Computed properties of Pb3Sn2Se3S2 (Cm)

This crystal was derived from Pb3Sn2S5 (C2/m; itself made from PbS by substitution) by replacing 60% of the S by Se in an ordered pattern.

Method
VASP relaxed the cell in r2SCAN, with PBE PAW potentials (S, Se, Sn_d, Pb_d), a 450 eV cutoff, Gaussian smearing of 0.02 eV. That geometry also served for the hybrid HSE06 (VASP). A copy was also relaxed with PBEsol (VASP).

Computing times, on virtual CPUs of a shared Intel Xeon server
Method | k-points | One run
r2SCAN (VASP) | 6×6×6 | not given
r2SCAN (GPAW) | 6×6×6 | 16 min on 8 CPUs
PBEsol (VASP) | 6×6×6 | not given
LAK (VASP) | 6×6×6 | not given
HSE06 (VASP) | 3×3×3 | not given
One run is the wall time to compute the 10-atom cell from scratch, at fixed geometry with those k-points, plus any analysis of its bands, orbitals and charges, which differs between methods.

Spin-orbit coupling is left out of the properties listed below, though the crystal holds Pb. The formation energy's elemental references include the S8 molecule.

Structure
{"space_group": "Cm (No. 8)", "abc_angstrom": [14.107, 4.26, 10.673], "angles": [90, 119.4, 90], "sites": [["Se", "2a", 0.3938, 0, 0.584], ["S", "2a", 0.6031, 0, 0.3887], ["Se", "2a", 0.7976, 0, 0.1948], ["S", "2a", 0.9871, 0, 0.9751], ["Se", "2a", 0.2015, 0, 0.7952], ["Sn", "2a", 0.8066, 0, 0.7189], ["Sn", "2a", 0.1999, 0, 0.3182], ["Pb", "2a", 0.4073, 0, 0.1126], ["Pb", "2a", 0.5983, 0, 0.9105], ["Pb", "2a", 0.0049, 0, 0.5019]]}

Properties
Band gap (eV): r2SCAN gives 0.40, HSE06 gives 0.59
Formation energy (eV/atom): r2SCAN gives −0.564, PBEsol gives −0.499
Volume per atom (Å³): r2SCAN gives 27.94, PBEsol gives 26.54
Harmonic-mean electron mass (m_e): r2SCAN gives 0.143

In r2SCAN the gap is direct; the conduction edge is mainly Pb p and Sn p. LDA in the program GPAW disagrees on the band gap, giving 0.09 eV.

Stability
At 0 K, the machine-learned potential PET-OMat-S finds no imaginary vibration in a supercell of 80 atoms.